Computed properties of In4Al2P2Sb3As (Pm)

This crystal was built from In2GaPAs2 (Pm; itself made from InAs by substitution) by replacing Ga by Al, then replacing 75% of the As by Sb in an ordered pattern.

Structure relaxed by r2SCAN in the program VASP. Also run on that structure: the hybrid HSE06 (PySCF). Relaxed separately: PBEsol (GPAW).

Computing times, on virtual CPUs of a shared AMD EPYC server
Method | k-points | One run
r2SCAN (VASP) | 3×6×3 | not given
PBEsol (GPAW) | 3×6×3 | 3.7 min on 4 CPUs
TPSSh (VASP) | 2×3×1 | not given
HSE06 (PySCF) | 2×3×1 | not given
One run is the wall time to compute the 12-atom cell from scratch, at fixed geometry with those k-points, plus any analysis of its bands, orbitals and charges, which differs between methods.

Spin-orbit coupling is left out of the properties listed below, though the crystal holds Sb. The formation energy's elemental references include orthorhombic P. Optical values are for the mean permittivity over polarisations, from direct transitions, broadened by 0.1 eV or more, and lack excitons, local fields and phonons. They have a k-mesh of their own (4×8×4), which can leave them a few per cent off. For HSE06 they come from the transitions of r2SCAN, all moved by the difference between the direct gaps, which can jump by a few tenths of an eV where that gap changes its k-point or its bands. The onset of absorption is not the band gap. In tests on known crystals, it was typically 23% too low in PBEsol and 8% too low in r2SCAN, but 9% too high with the hybrid HSE06.

Band gap (eV): r2SCAN gives 0.50, HSE06 gives 0.67, PBEsol gives 0.13
Formation energy (eV/atom): r2SCAN gives −0.311, PBEsol gives −0.162
Volume per atom (Å³): r2SCAN gives 28.67, PBEsol gives 28.14
Onset of strong absorption (10 per μm), in eV: r2SCAN gives 1.97, HSE06 gives 2.10, PBEsol gives 1.65

In r2SCAN the gap is direct.

At 0 K, the machine-learned potential PET-OMAD-S finds no imaginary vibration in a supercell of 24 atoms. Its r2SCAN energy of mixing from In2AlPAs2 and In2AlPSb2 in the Pm structure is +4 meV/atom.

data_In4Al2P2Sb3As
_symmetry_space_group_name_H-M 'Pm'
_symmetry_Int_Tables_number 6
_cell_length_a 7.494
_cell_length_b 4.331
_cell_length_c 10.6
_cell_angle_alpha 90
_cell_angle_beta 90.19
_cell_angle_gamma 90
loop_
_atom_site_label
_atom_site_fract_x
_atom_site_fract_y
_atom_site_fract_z
P1 0.0114 0 0.0211
P2 0.1644 0.5 0.3159
Al1 0.4754 0.5 0.2547
Al2 0.0235 0 0.245
Sb1 0.8431 0.5 0.6809
Sb2 0.6692 0 0.3228
Sb3 0.4942 0.5 0.0057
As1 0.3217 0 0.6552
In1 0.856 0.5 0.9452
In2 0.6562 0 0.5882
In3 0.3131 0 0.9052
In4 0.1718 0.5 0.56